Relaxed structures: Ge4SSeTe2

In Ge4SSeTe2, every Se atom was replaced by O or Po. Each began in the structure of Ge4SSeTe2, and the atoms and the lattice relaxed within its symmetry.

Ge4SSeTe2 (Fmm2), unstable to distortion according to a learned potential, relaxed in PBEsol (VASP):
{"group": "Fmm2", "cell": {"a": 8.009, "b": 11.436, "c": 8.341}, "sites": [["Ge", "8c", 0, 0.2493, 0.9924], ["Ge", "8d", 0.2345, 0, 0.2743], ["S", "4a", 0, 0, 0.4636], ["Se", "4a", 0, 0, 0.9823], ["Te", "8b", 0.25, 0.25, 0.2276]]}

Ge4SSeTe2 (Fmm2), unstable to distortion according to a learned potential, relaxed in r2SCAN (VASP):
{"group": "Fmm2", "cell": {"a": 7.955, "b": 11.666, "c": 8.76}, "sites": [["Ge", "8c", 0, 0.2412, 0.0047], ["Ge", "8d", 0.2366, 0, 0.2779], ["S", "4a", 0, 0, 0.4508], ["Se", "4a", 0, 0, 0.9754], ["Te", "8b", 0.25, 0.25, 0.2214]]}

Ge4SSeTe2 (Fmm2), unstable to distortion according to a learned potential, relaxed in vdW-DF-cx (SIESTA):
{"group": "Fmm2", "cell": {"a": 8.118, "b": 11.615, "c": 8.538}, "sites": [["Ge", "8c", 0, 0.2462, 0.4952], ["Ge", "8d", 0.2387, 0, 0.2753], ["S", "4a", 0, 0, 0.466], ["Se", "4a", 0, 0, 0.9782], ["Te", "8b", 0.25, 0.25, 0.2246]]}

Ge4SOTe2 (Fmm2), relaxed in PBEsol (VASP):
{"group": "Fmm2", "cell": {"a": 8.031, "b": 11.951, "c": 8.444}, "sites": [["Ge", "8c", 0, 0.21, 0.4903], ["Ge", "8d", 0.19, 0, 0.7639], ["O", "4a", 0, 0, 0.8841], ["S", "4a", 0, 0, 0.5102], ["Te", "8b", 0.25, 0.25, 0.2659]]}

Ge4SOTe2 (Fmm2), relaxed in r2SCAN (VASP):
{"group": "Fmm2", "cell": {"a": 8.05, "b": 11.995, "c": 9.054}, "sites": [["Ge", "8c", 0, 0.212, 0.4924], ["Ge", "8d", 0.1898, 0, 0.7472], ["O", "4a", 0, 0, 0.8562], ["S", "4a", 0, 0, 0.5151], ["Te", "8b", 0.25, 0.25, 0.2919]]}

Ge4SPoTe2 (Fmm2), relaxed in PBEsol (VASP):
{"group": "Fmm2", "cell": {"a": 8.259, "b": 11.634, "c": 8.514}, "sites": [["Ge", "8c", 0, 0.2373, 0.5018], ["Ge", "8d", 0.2178, 0, 0.2675], ["Po", "4a", 0, 0, 0.978], ["S", "4a", 0, 0, 0.46], ["Te", "8b", 0.25, 0.25, 0.2288]]}

Ge4SPoTe2 (Fmm2), relaxed in vdW-DF-cx (SIESTA):
{"group": "Fmm2", "cell": {"a": 8.374, "b": 11.819, "c": 8.677}, "sites": [["Ge", "8c", 0, 0.2359, 0.5034], ["Ge", "8d", 0.2195, 0, 0.2677], ["Po", "4a", 0, 0, 0.9764], ["S", "4a", 0, 0, 0.4619], ["Te", "8b", 0.25, 0.25, 0.227]]}
